Relaxed structures: BaSiTe3

In BaSiTe3, a fraction x of the Si atoms was replaced by Ge. Every composition used one cell of 10 atoms with 2 of these sites, and the atoms and the lattice relaxed.

BaSiTe3 (P-1), relaxed in MS0 (VASP):
{"group": "P-1", "cell": {"a": 5.804, "b": 8.289, "c": 8.308, "alpha": 77.31, "beta": 83.49, "gamma": 86.49}, "sites": [["Ba", "2i", 0.2246, 0.1388, 0.1852], ["Si", "2i", 0.0031, 0.3267, 0.6516], ["Te", "2i", 0.2016, 0.6, 0.6132], ["Te", "2i", 0.2317, 0.7376, 0.0737], ["Te", "2i", 0.2751, 0.0894, 0.6165]]}

Ba2SiGeTe6 (P1), relaxed in MS0 (VASP):
10
Lattice="5.7546 0.0408 0.0409 0.4641 8.4071 0.0721 0.9379 1.7361 8.1222" pbc="T T T"
Te 1.766 6.393 0.674
Ba 1.514 1.478 1.542
Si 6.377 6.309 2.927
Te 5.12 4.103 3.129
Te 4.933 8.332 3.236
Te 2.261 1.801 4.977
Te 2.025 6.147 5.022
Ge 6.514 3.906 5.352
Ba 5.66 8.717 6.714
Te 5.367 3.774 7.645

BaGeTe3 (P-1), relaxed in r2SCAN (VASP) (doubtful: it relaxed to a cell whose proportions differ from the given one's by over 8%):
{"group": "P-1", "cell": {"a": 5.724, "b": 8.275, "c": 8.374, "alpha": 78.52, "beta": 84.9, "gamma": 87.89}, "sites": [["Ba", "2i", 0.2242, 0.1425, 0.1877], ["Ge", "2i", 0.0011, 0.3254, 0.6545], ["Te", "2i", 0.2158, 0.607, 0.6185], ["Te", "2i", 0.2393, 0.7408, 0.0678], ["Te", "2i", 0.2807, 0.0834, 0.6169]]}
